Relaxed structures: PbBi2Te4

In a sheet of PbBi2Te4, every Pb atom was replaced by Ge, Sr or Sn. Each began in the structure of PbBi2Te4, and the atoms and the in-plane lattice relaxed within its symmetry.

A sheet of PbBi2Te4, relaxed in PBEsol (GPAW):
7
Lattice="4.3914 0 0 -2.1957 3.8031 0 0 0 24.3508" pbc="T T F"
Te 0 0 6.549
Bi 2.196 1.268 8.229
Te 0 2.535 10.24
Pb 0 0 12.175
Te 2.196 1.268 14.111
Bi 0 2.535 16.122
Te 0 0 17.801

A sheet of PbBi2Te4, relaxed in PBE (CP2K):
7
Lattice="4.4927 0 0 -2.2464 3.8908 0 0 0 24.3508" pbc="T T F"
Te 0 0 6.46
Bi 2.246 1.297 8.158
Te 0 2.594 10.212
Pb 0 0 12.175
Te 2.246 1.297 14.139
Bi 0 2.594 16.193
Te 0 0 17.891

A sheet of SrBi2Te4, relaxed in PBEsol (GPAW):
7
Lattice="4.4306 0 0 -2.2153 3.837 0 0 0 24.3959" pbc="T T F"
Te 0 0 6.501
Bi 2.215 1.279 8.16
Te 0 2.558 10.17
Sr 0 0 12.198
Te 2.215 1.279 14.225
Bi 0 2.558 16.236
Te 0 0 17.895

A sheet of SnBi2Te4, relaxed in PBEsol (GPAW):
7
Lattice="4.3623 0 0 -2.1811 3.7778 0 0 0 24.3286" pbc="T T F"
Te 0 0 6.586
Bi 2.181 1.259 8.283
Te 0 2.519 10.322
Sn 0 0 12.164
Te 2.181 1.259 14.006
Bi 0 2.519 16.046
Te 0 0 17.743

A sheet of SnBi2Te4, relaxed in r2SCAN (GPAW):
7
Lattice="4.4214 0 0 -2.2107 3.829 0 0 0 24.3286" pbc="T T F"
Te 0 0 6.547
Bi 2.211 1.276 8.233
Te 0 2.553 10.304
Sn 0 0 12.164
Te 2.211 1.276 14.025
Bi 0 2.553 16.095
Te 0 0 17.782

A sheet of SnBi2Te4, relaxed in PBE (CP2K):
7
Lattice="4.4685 0 0 -2.2342 3.8698 0 0 0 24.3286" pbc="T T F"
Te 0 0 6.49
Bi 2.234 1.29 8.201
Te 0 2.58 10.281
Sn 0 0 12.164
Te 2.234 1.29 14.048
Bi 0 2.58 16.128
Te 0 0 17.839
